Relaxed structures: LaOs2B2

In LaOs2B2, one B atom in 12 was replaced by C, P or Ga. All runs used one cell of 30 atoms, in which the atoms and the lattice relaxed.

LaOs2B2 (Fddd), relaxed in HSE06:
{"group": "Fddd", "origin": 2, "cell": {"a": 6.556, "b": 9.14, "c": 10.149}, "sites": [["B", "16f", 0.125, 0.3066, 0.125], ["La", "8b", 0.125, 0.125, 0.625], ["Os", "16g", 0.125, 0.125, 0.2612]]}

LaOs2B2 (Fddd), relaxed in HSE12s:
{"group": "Fddd", "origin": 2, "cell": {"a": 6.537, "b": 9.141, "c": 10.135}, "sites": [["B", "16f", 0.125, 0.3062, 0.125], ["La", "8b", 0.125, 0.125, 0.625], ["Os", "16g", 0.125, 0.125, 0.2611]]}

C substituting for B in LaOs2B2 (Fddd), 1 in 12, relaxed in r2SCAN:
30
Lattice="0.011 -4.5883 -5.0948 -0.011 -4.5883 5.0948 -9.819 -4.5883 0.0216" pbc="T T T"
Os -9.759 -9.173 -3.632
C -8.177 -8.541 -2.529
La -4.892 -6.865 -2.531
B -1.618 -5.215 -2.53
Os -6.595 -9.173 -1.426
Os -3.268 -4.572 -1.385
Os -8.21 -6.932 -1.166
Os -1.624 -6.877 -1.141
B -9.807 -12.12 0.037
B -6.563 -10.838 -0.005
La -3.273 -9.161 0.007
B -6.558 -7.531 -0.001
B -9.802 -6.25 0.041
B -3.273 -6.23 0.007
La -6.537 -4.596 0.003
La -0.009 -4.596 0.011
B -3.273 -2.913 0.007
Os -8.155 -11.52 1.202
Os -4.922 -6.877 1.155
Os -1.631 -2.272 1.172
Os -6.558 -9.191 1.38
Os -3.278 -4.572 1.399
La -1.654 -6.865 2.545
B -4.928 -5.215 2.545
B -8.188 -9.83 2.565
B -4.929 -8.53 2.554
La -8.188 -6.912 2.565
B -1.628 -3.942 2.556
Os -9.818 -9.191 3.751
Os -4.926 -6.86 3.937

C substituting for B in LaOs2B2 (Fddd), 1 in 12, relaxed in PBEsol:
30
Lattice="0.0117 -4.5548 -5.0584 -0.0117 -4.5548 5.0584 -9.773 -4.5548 0.023" pbc="T T T"
Os -9.712 -9.106 -3.606
C -8.138 -8.485 -2.51
La -4.87 -6.816 -2.513
B -1.61 -5.165 -2.511
Os -6.564 -9.106 -1.414
Os -3.253 -4.538 -1.372
Os -8.173 -6.883 -1.159
Os -1.617 -6.827 -1.136
B -9.761 -12.02 0.039
B -6.534 -10.77 -0.008
La -3.258 -9.093 0.008
B -6.527 -7.465 -0.001
B -9.755 -6.215 0.046
B -3.258 -6.196 0.008
La -6.506 -4.564 -0.001
La -0.01 -4.564 0.016
B -3.258 -2.88 0.008
Os -8.115 -11.437 1.197
Os -4.899 -6.827 1.151
Os -1.625 -2.254 1.167
Os -6.528 -9.124 1.366
Os -3.263 -4.538 1.387
B -8.15 -9.749 2.548
B -4.908 -8.479 2.536
La -8.15 -6.862 2.548
La -1.646 -6.816 2.528
B -4.905 -5.165 2.526
B -1.619 -3.924 2.537
Os -9.772 -9.124 3.731
Os -4.902 -6.809 3.907

C substituting for B in LaOs2B2 (Fddd), 1 in 12, relaxed in HSE06:
30
Lattice="0.0116 -4.5654 -5.0775 -0.0116 -4.5654 5.0775 -9.7845 -4.5654 0.0228" pbc="T T T"
Os -9.724 -9.124 -3.62
C -8.148 -8.502 -2.52
La -4.875 -6.831 -2.52
B -1.611 -5.182 -2.518
Os -6.572 -9.124 -1.419
Os -3.257 -4.549 -1.376
Os -8.181 -6.9 -1.165
Os -1.619 -6.844 -1.141
B -9.772 -12.052 0.037
B -6.542 -10.79 -0.007
La -3.261 -9.115 0.008
B -6.535 -7.487 0.001
B -9.765 -6.225 0.045
B -3.261 -6.207 0.008
La -6.514 -4.573 -0.004
La -0.009 -4.573 0.019
B -3.261 -2.893 0.008
Os -8.126 -11.466 1.203
Os -4.904 -6.844 1.156
Os -1.626 -2.257 1.172
Os -6.535 -9.147 1.37
Os -3.266 -4.549 1.391
B -4.915 -8.494 2.547
La -1.648 -6.831 2.535
B -4.912 -5.182 2.533
B -1.62 -3.928 2.546
B -8.16 -9.775 2.558
La -8.16 -6.879 2.558
Os -9.784 -9.147 3.746
Os -4.909 -6.823 3.92

C substituting for B in LaOs2B2 (Fddd), 1 in 12, relaxed in HSE12s:
30
Lattice="0.0114 -4.5648 -5.0678 -0.0114 -4.5648 5.0678 -9.7599 -4.5648 0.0224" pbc="T T T"
Os -9.698 -9.122 -3.613
C -8.128 -8.5 -2.515
La -4.863 -6.83 -2.515
B -1.607 -5.184 -2.513
Os -6.557 -9.122 -1.417
Os -3.249 -4.548 -1.372
Os -8.16 -6.899 -1.164
Os -1.615 -6.843 -1.14
B -9.748 -12.054 0.037
B -6.527 -10.786 -0.008
La -3.253 -9.113 0.007
B -6.519 -7.489 0.001
B -9.74 -6.221 0.045
B -3.253 -6.203 0.007
La -6.498 -4.572 -0.004
La -0.008 -4.572 0.019
B -3.253 -2.895 0.007
Os -8.106 -11.464 1.201
Os -4.892 -6.843 1.155
Os -1.621 -2.256 1.17
Os -6.519 -9.146 1.366
Os -3.258 -4.548 1.387
B -4.903 -8.49 2.542
La -1.644 -6.83 2.53
B -4.9 -5.184 2.528
B -1.615 -3.925 2.541
B -8.139 -9.777 2.553
La -8.139 -6.88 2.553
Os -9.759 -9.146 3.739
Os -4.897 -6.821 3.912

P substituting for B in LaOs2B2 (Fddd), 1 in 12, relaxed in r2SCAN:
30
Lattice="-0.0275 -4.6268 -5.1696 0.0275 -4.6268 5.1696 -9.8271 -4.6268 -0.0545" pbc="T T T"
Os -0.064 -4.653 -3.845
P -8.203 -8.6 -2.63
La -4.91 -6.94 -2.618
B -1.678 -5.29 -2.622
Os -6.515 -9.279 -1.361
Os -3.279 -4.626 -1.42
Os -8.168 -6.859 -1.184
Os -1.659 -6.944 -1.221
La -6.481 -4.631 -0.053
B -6.529 -10.946 -0.008
La -3.276 -9.247 -0.018
B -6.525 -7.579 0.011
B -0.027 -7.579 -0.047
B -3.276 -6.283 -0.018
La -0.07 -4.631 0.017
B -3.276 -2.97 -0.018
B -0.023 -1.693 -0.028
Os -8.21 -11.486 1.093
Os -4.892 -6.944 1.185
Os -1.645 -2.318 1.152
Os -6.518 -9.257 1.395
Os -3.273 -4.626 1.384
B -8.175 -9.859 2.539
La -8.175 -7.007 2.539
B -4.879 -8.607 2.572
La -1.641 -6.94 2.581
B -4.873 -5.29 2.585
B -1.645 -3.98 2.561
Os -0.006 -4.63 3.738
Os -4.879 -6.944 3.981

P substituting for B in LaOs2B2 (Fddd), 1 in 12, relaxed in PBEsol:
30
Lattice="-0.0293 -4.5931 -5.1349 0.0293 -4.5931 5.1349 -9.7787 -4.5931 -0.0578" pbc="T T T"
Os -0.068 -4.619 -3.829
P -8.164 -8.548 -2.616
La -4.887 -6.89 -2.6
B -1.668 -5.241 -2.606
Os -3.261 -4.593 -1.408
Os -6.481 -9.212 -1.344
Os -1.652 -6.895 -1.218
Os -8.122 -6.804 -1.18
B -0.024 -7.511 -0.05
La -6.45 -4.595 -0.053
B -6.493 -10.878 -0.004
La -3.26 -9.183 -0.019
B -6.495 -7.511 0.012
B -3.26 -6.249 -0.019
La -0.07 -4.595 0.015
B -3.26 -2.939 -0.019
B -0.026 -1.692 -0.034
Os -8.176 -11.397 1.084
Os -1.637 -2.302 1.146
Os -4.867 -6.895 1.179
Os -6.482 -9.191 1.385
Os -3.258 -4.593 1.369
B -8.134 -9.775 2.519
La -8.134 -6.952 2.519
B -1.639 -3.963 2.542
B -4.851 -8.557 2.554
La -1.633 -6.89 2.562
B -4.851 -5.241 2.567
Os -0.008 -4.598 3.712
Os -4.852 -6.895 3.95

P substituting for B in LaOs2B2 (Fddd), 1 in 12, relaxed in HSE06:
30
Lattice="-0.0307 -4.6035 -5.1493 0.0307 -4.6035 5.1493 -9.7989 -4.6035 -0.0604" pbc="T T T"
Os -0.06 -4.629 -3.836
P -8.181 -8.56 -2.625
La -4.898 -6.906 -2.604
B -1.669 -5.258 -2.611
Os -6.504 -9.233 -1.353
Os -3.268 -4.602 -1.412
Os -1.654 -6.912 -1.223
Os -8.143 -6.822 -1.191
B -0.023 -7.536 -0.054
B -6.511 -10.901 -0.009
La -3.266 -9.202 -0.02
B -6.509 -7.536 0.014
B -3.266 -6.258 -0.02
La -6.463 -4.605 -0.049
La -0.069 -4.605 0.009
B -3.266 -2.947 -0.02
B -0.022 -1.694 -0.031
Os -8.188 -11.426 1.091
Os -1.64 -2.304 1.149
Os -4.878 -6.912 1.183
Os -6.496 -9.216 1.386
Os -3.265 -4.602 1.371
B -8.15 -9.796 2.524
La -8.15 -6.966 2.524
B -1.64 -3.968 2.545
B -4.862 -8.571 2.564
La -1.635 -6.906 2.564
B -4.864 -5.258 2.57
Os -0.006 -4.612 3.723
Os -4.862 -6.907 3.96

P substituting for B in LaOs2B2 (Fddd), 1 in 12, relaxed in HSE12s:
30
Lattice="-0.0301 -4.6034 -5.14 0.0301 -4.6034 5.14 -9.7731 -4.6034 -0.0593" pbc="T T T"
Os -0.059 -4.628 -3.828
P -8.159 -8.557 -2.619
La -4.885 -6.905 -2.598
B -1.663 -5.261 -2.604
Os -6.486 -9.232 -1.352
Os -3.259 -4.602 -1.408
Os -1.65 -6.912 -1.22
Os -8.123 -6.824 -1.19
B -0.023 -7.539 -0.054
B -6.493 -10.897 -0.008
La -3.258 -9.203 -0.02
B -6.492 -7.539 0.014
B -3.258 -6.256 -0.02
La -6.447 -4.603 -0.048
La -0.068 -4.603 0.008
B -3.258 -2.951 -0.02
B -0.022 -1.69 -0.031
Os -8.165 -11.428 1.091
Os -1.635 -2.303 1.148
Os -4.866 -6.912 1.181
Os -6.48 -9.215 1.383
Os -3.256 -4.602 1.369
B -8.129 -9.799 2.521
La -8.129 -6.964 2.521
B -1.636 -3.965 2.542
B -4.849 -8.568 2.558
La -1.63 -6.905 2.559
B -4.852 -5.261 2.565
Os -0.006 -4.612 3.717
Os -4.85 -6.907 3.952

Ga substituting for B in LaOs2B2 (Fddd), 1 in 12, relaxed in r2SCAN:
30
Lattice="-0.0537 -4.6325 -5.1655 0.0537 -4.6325 5.1655 -9.9262 -4.6325 -0.1053" pbc="T T T"
Os -0.192 -4.671 -3.931
Ga -8.299 -8.649 -2.67
B -1.735 -5.297 -2.659
La -4.981 -6.984 -2.633
Os -3.327 -4.658 -1.437
Os -6.479 -9.303 -1.305
Os -1.696 -6.949 -1.246
Os -8.221 -6.773 -1.154
B -0.043 -7.565 -0.079
La -6.55 -4.626 -0.102
B -0.057 -1.688 -0.063
B -6.56 -10.953 -0.007
La -3.309 -9.276 -0.035
B -6.574 -7.565 0.008
B -3.309 -6.32 -0.035
La -0.068 -4.626 0.032
B -3.309 -2.997 -0.035
Os -8.323 -11.406 0.979
Os -1.673 -2.356 1.12
Os -4.921 -6.949 1.176
Os -6.559 -9.24 1.414
Os -3.29 -4.658 1.367
B -8.245 -9.86 2.495
B -4.888 -8.63 2.549
La -8.245 -7.011 2.495
B -1.676 -3.997 2.546
La -1.636 -6.984 2.563
B -4.882 -5.297 2.589
Os -0.005 -4.607 3.681
Os -4.891 -6.988 3.975

Ga substituting for B in LaOs2B2 (Fddd), 1 in 12, relaxed in PBEsol:
30
Lattice="-0.0568 -4.5982 -5.1286 0.0568 -4.5982 5.1286 -9.8791 -4.5982 -0.1108" pbc="T T T"
Os -0.192 -4.634 -3.917
Ga -8.261 -8.6 -2.657
La -4.958 -6.932 -2.614
B -1.724 -5.248 -2.643
Os -3.308 -4.624 -1.425
Os -6.451 -9.233 -1.286
Os -1.688 -6.898 -1.242
Os -8.174 -6.719 -1.155
B -0.04 -7.496 -0.083
La -6.517 -4.588 -0.108
B -0.063 -1.688 -0.075
B -6.523 -10.885 0.002
La -3.293 -9.211 -0.037
B -6.546 -7.496 0.009
B -3.293 -6.285 -0.037
La -0.069 -4.588 0.034
B -3.293 -2.965 -0.037
Os -8.291 -11.317 0.97
Os -1.664 -2.338 1.113
Os -4.898 -6.898 1.168
Os -6.523 -9.175 1.406
Os -3.278 -4.624 1.351
B -8.204 -9.773 2.472
B -4.856 -8.577 2.528
La -8.204 -6.959 2.472
La -1.628 -6.932 2.54
B -1.673 -3.978 2.527
B -4.862 -5.248 2.569
Os -0.006 -4.577 3.649
Os -4.865 -6.936 3.941

Ga substituting for B in LaOs2B2 (Fddd), 1 in 12, relaxed in HSE06:
30
Lattice="-0.063 -4.6109 -5.1445 0.063 -4.6109 5.1445 -9.9008 -4.6109 -0.1229" pbc="T T T"
Os -0.185 -4.665 -3.931
Ga -8.282 -8.612 -2.675
B -1.729 -5.26 -2.659
La -4.972 -6.952 -2.621
Os -3.316 -4.635 -1.434
Os -6.478 -9.276 -1.296
Os -1.69 -6.912 -1.249
Os -8.203 -6.732 -1.174
B -0.04 -7.529 -0.082
La -6.526 -4.6 -0.102
B -0.067 -1.696 -0.078
B -6.533 -10.918 -0.004
La -3.3 -9.232 -0.041
B -6.56 -7.529 0
B -3.3 -6.295 -0.041
La -0.075 -4.6 0.02
B -3.3 -2.975 -0.041
Os -8.298 -11.343 0.969
Os -1.671 -2.345 1.114
Os -4.911 -6.912 1.167
Os -6.533 -9.198 1.403
Os -3.285 -4.635 1.352
B -8.219 -9.801 2.47
B -4.861 -8.594 2.53
La -8.219 -6.981 2.47
La -1.629 -6.952 2.539
B -1.676 -3.983 2.532
B -4.871 -5.26 2.577
Os -0.005 -4.587 3.659
Os -4.867 -6.956 3.949

Ga substituting for B in LaOs2B2 (Fddd), 1 in 12, relaxed in HSE12s:
30
Lattice="-0.0624 -4.6107 -5.1343 0.0624 -4.6107 5.1343 -9.8776 -4.6107 -0.1218" pbc="T T T"
Os -0.183 -4.667 -3.924
Ga -8.263 -8.608 -2.669
B -1.722 -5.263 -2.653
La -4.959 -6.952 -2.614
Os -3.306 -4.634 -1.431
Os -6.464 -9.278 -1.292
Os -1.686 -6.911 -1.247
Os -8.186 -6.732 -1.173
B -0.042 -7.533 -0.08
La -6.509 -4.6 -0.101
B -0.068 -1.694 -0.079
B -6.517 -10.915 -0.002
La -3.293 -9.231 -0.041
B -6.543 -7.533 -0.001
B -3.293 -6.29 -0.041
La -0.076 -4.6 0.02
B -3.293 -2.977 -0.041
Os -8.277 -11.343 0.97
Os -1.667 -2.346 1.112
Os -4.899 -6.911 1.165
Os -3.279 -4.634 1.35
Os -6.517 -9.196 1.401
B -8.2 -9.802 2.466
B -4.847 -8.59 2.525
La -8.2 -6.978 2.466
La -1.626 -6.952 2.533
B -1.675 -3.98 2.529
B -4.863 -5.263 2.572
Os -0.006 -4.586 3.652
Os -4.856 -6.957 3.941
